Relaxed structures: FeCoSi

Biaxial strain was applied to FeCoSi in the (11-20) plane. Positive strain is tensile. The atoms and the rest of the lattice relaxed, so that the only stress is the imposed one.

FeCoSi (P3m1), -1% biaxial strain in the (11-20) plane, spin-polarized, relaxed in PBEsol (VASP):
{"group": "Cm", "cell": {"a": 6.689, "b": 3.931, "c": 4.765, "beta": 90.0}, "sites": [["Co", "2a", 0.1659, 0.5, 0.8137], ["Co", "2a", 0.4998, 0.5, 0.5012], ["Fe", "2a", 0.0002, 0, 0.0017], ["Fe", "2a", 0.334, 0, 0.1747], ["Si", "2a", 0.1677, 0.5, 0.3126], ["Si", "2a", 0.3325, 0, 0.6783]]}

FeCoSi (P3m1), +1% biaxial strain in the (11-20) plane, spin-polarized, relaxed in PBEsol (VASP):
{"group": "Cm", "cell": {"a": 6.824, "b": 3.871, "c": 4.861, "beta": 90.0}, "sites": [["Co", "2a", 0.3325, 0, 0.1864], ["Co", "2a", 0.4998, 0.5, 0.4988], ["Fe", "2a", 0.0002, 0, 0.9981], ["Fe", "2a", 0.1674, 0.5, 0.8256], ["Si", "2a", 0.1657, 0.5, 0.3208], ["Si", "2a", 0.3345, 0, 0.6881]]}

FeCoSi (P3m1), +2% biaxial strain in the (11-20) plane, spin-polarized, relaxed in PBEsol (VASP):
{"group": "Cm", "cell": {"a": 6.891, "b": 3.841, "c": 4.909, "beta": 90.0}, "sites": [["Co", "2a", 0.3315, 0, 0.1867], ["Co", "2a", 0.4995, 0.5, 0.4988], ["Fe", "2a", 0.0003, 0, 0.998], ["Fe", "2a", 0.1682, 0.5, 0.8256], ["Si", "2a", 0.1646, 0.5, 0.32], ["Si", "2a", 0.3358, 0, 0.6888]]}

FeCoSi (P3m1), +2% biaxial strain in the (11-20) plane, other dimensions held, spin-polarized, relaxed in PBEsol (VASP):
{"group": "Cm", "cell": {"a": 6.891, "b": 3.901, "c": 4.909, "beta": 90.0}, "sites": [["Co", "2a", 0.3323, 0, 0.1864], ["Co", "2a", 0.4997, 0.5, 0.4989], ["Fe", "2a", 0.0002, 0, 0.9978], ["Fe", "2a", 0.1675, 0.5, 0.8258], ["Si", "2a", 0.1655, 0.5, 0.32], ["Si", "2a", 0.3347, 0, 0.689]]}
